Computed properties of CaCeFe2O6 (R32)

The starting structure is that of LaCrO3 (R-3c), with La replaced by equal parts of Ca and Ce and Cr replaced by Fe in one ordered arrangement.

Structure relaxed by PBEsol in the program GPAW. Relaxed separately: the machine-learned potential CHGNet 0.3.0.

Computing times, on virtual CPUs of a shared server
Method | k-points | One run
PBEsol (GPAW) | 8×8×8 | 9.1 min on 8 CPUs
CHGNet 0.3.0 | n/a | under 1 s on 1 CPU
One run is the wall time to compute the 10-atom cell from scratch, at fixed geometry with those k-points, plus any analysis of its bands, orbitals and charges, which differs between methods.

A machine-learned potential finds that this structure, once disturbed, distorts and gains at least 48 meV per atom. PBEsol often misses the gap of magnetic compounds like this one. Bulk CaCeFe2O6 was computed with parallel spins. At its relaxed geometry under PBEsol, one antiparallel start ends about 265 meV per magnetic atom higher, and no other order was tried.

Method | Formation energy (eV/atom) | Spin moment per atom (μB) | Volume per atom (Å³)
PBEsol | −2.272 | 0.54 | 10.64
CHGNet 0.3.0 | n/a | n/a | 11.75

It has no band gap in PBEsol, and the states at the Fermi level are mainly Ce f and Fe d.

At 0 K, CHGNet 0.3.0 finds it unstable, with imaginary vibration at the zone centre (down to 106i cm⁻¹).

The crystal is trigonal (R32). Its primitive cell in JSON:
{"lattice_angstrom": [[2.6883, 1.5521, 4.2482], [-2.6883, 1.5521, 4.2482], [0.0, -3.1042, 4.2482]], "species": ["O", "O", "O", "O", "O", "O", "Ca", "Fe", "Fe", "Ce"], "fractional": [[0.931, 0.5, 0.069], [0.5, 0.069, 0.931], [0.069, 0.931, 0.5], [0.5768, 0.0, 0.4232], [0.4232, 0.5768, 0.0], [0.0, 0.4232, 0.5768], [0.5, 0.5, 0.5], [0.2487, 0.2487, 0.2487], [0.7513, 0.7513, 0.7513], [0.0, 0.0, 0.0]]}